Relaxed structures: TiVCo2Si2

One point defect at a time was put into TiVCo2Si2: V-on-Ti antisite; Ti-on-V antisite; Si-on-Co antisite (site 2 of 2). The perfect cell has 24 atoms. Its lattice was held, and the atoms relaxed.

TiVCo2Si2 (Pmn21), relaxed in r2SCAN:
{"group": "Pmn2_1", "cell": {"a": 3.594, "b": 6.006, "c": 6.813}, "sites": [["Co", "2a", 0, 0.3904, 0.9362], ["Co", "2a", 0, 0.8964, 0.5623], ["Si", "2a", 0, 0.0138, 0.8804], ["Si", "2a", 0, 0.5276, 0.6185], ["Ti", "2a", 0, 0.7679, 0.1856], ["V", "2a", 0, 0.273, 0.3169]]}

A neutral Ti-on-V antisite in TiVCo2Si2 (Pmn21), 24-atom cell, relaxed in PBE:
24
Lattice="-3.6218 6.0337 0 -3.6218 -6.0337 0 3.6218 0 6.8759" pbc="T T T"
Co -5.41 0.618 0.429
Co -1.834 0.618 0.429
Si -1.793 -3.158 0.796
Si -1.829 2.875 0.796
Ti -3.622 -1.381 1.241
Ti -3.622 4.63 1.294
V -3.622 1.647 2.189
Ti 0 1.642 2.15
Si -5.391 -0.107 2.618
Si -1.852 -0.107 2.618
Co -1.829 -2.38 3.009
Co -1.793 3.653 3.009
Co 0 -0.592 3.825
Co -3.622 -0.637 3.901
Si 0 -2.835 4.24
Si 0 3.181 4.311
Ti -1.763 -4.643 4.721
Ti -1.859 1.391 4.721
V -1.797 -1.64 5.623
V 1.797 -1.64 5.623
Si 0 0.093 6.01
Si -3.622 0.076 6.088
Co 0 -3.657 6.428
Co 0 2.351 6.442

A neutral Ti-on-V antisite in TiVCo2Si2 (Pmn21), 24-atom cell, relaxed in r2SCAN:
24
Lattice="-3.594 6.0063 0 -3.594 -6.0063 0 3.594 0 6.8133" pbc="T T T"
Co -5.368 0.626 0.433
Co -1.82 0.626 0.433
Si -1.775 -3.147 0.78
Si -1.819 2.859 0.78
Ti -3.594 -1.388 1.233
Ti -3.594 4.602 1.287
Ti 0 1.623 2.117
V -3.594 1.636 2.162
Si -5.347 -0.112 2.603
Si -1.841 -0.112 2.603
Co -1.814 -2.364 2.977
Co -1.78 3.642 2.977
Co 0 -0.593 3.794
Co -3.594 -0.642 3.873
Si 0 -2.814 4.196
Si 0 3.171 4.261
Ti -1.746 -4.612 4.686
Ti -1.848 1.394 4.686
V -1.786 -1.627 5.568
V 1.786 -1.627 5.568
Si -3.594 0.078 6.042
Si 0 0.094 5.964
Co 0 -3.647 6.366
Co 0 2.334 6.372

A neutral Si-on-Co antisite (site 2 of 2) in TiVCo2Si2 (Pmn21), 24-atom cell, relaxed in PBE:
24
Lattice="-3.6218 6.0337 0 -3.6218 -6.0337 0 3.6218 0 6.8759" pbc="T T T"
Co -5.433 0.581 0.403
Co -1.811 0.634 0.387
Si -1.811 -3.206 0.705
Si -1.811 2.849 0.883
Ti -3.618 -1.379 1.237
Ti -3.625 4.654 1.237
V -3.698 1.695 2.21
V 0.076 1.695 2.21
Si -1.811 0.061 2.537
Si -5.433 -0.105 2.61
Si -1.811 -2.376 3.025
Co -1.811 3.673 3.029
Co -3.577 -0.651 3.825
Co -0.045 -0.651 3.825
Si 0.074 -2.872 4.353
Si -0.074 3.161 4.353
Ti -1.811 -4.598 4.665
Ti -1.811 1.343 4.721
V -1.811 -1.689 5.692
V 1.811 -1.619 5.658
Si -3.631 0.076 6.016
Si 0.009 0.076 6.016
Co -0.033 -3.693 6.457
Co 0.033 2.341 6.457

A neutral Si-on-Co antisite (site 2 of 2) in TiVCo2Si2 (Pmn21), 24-atom cell, relaxed in r2SCAN:
24
Lattice="-3.594 6.0063 0 -3.594 -6.0063 0 3.594 0 6.8133" pbc="T T T"
Co -5.391 0.586 0.401
Co -1.797 0.639 0.388
Si -1.797 -3.198 0.701
Si -1.797 2.831 0.864
Ti -3.592 -1.381 1.227
Ti -3.596 4.625 1.227
V -3.66 1.684 2.189
V 0.066 1.684 2.189
Si -1.797 0.05 2.517
Si -5.391 -0.104 2.59
Si -1.797 -2.365 2.997
Co -1.797 3.664 2.995
Co -3.55 -0.654 3.794
Co -0.044 -0.654 3.794
Si 0.077 -2.853 4.31
Si -0.077 3.153 4.31
Ti -1.797 -4.568 4.628
Ti -1.797 1.342 4.679
V -1.797 -1.676 5.629
V 1.797 -1.61 5.607
Si -3.605 0.08 5.967
Si 0.011 0.08 5.967
Co -0.029 -3.68 6.394
Co 0.029 2.326 6.394
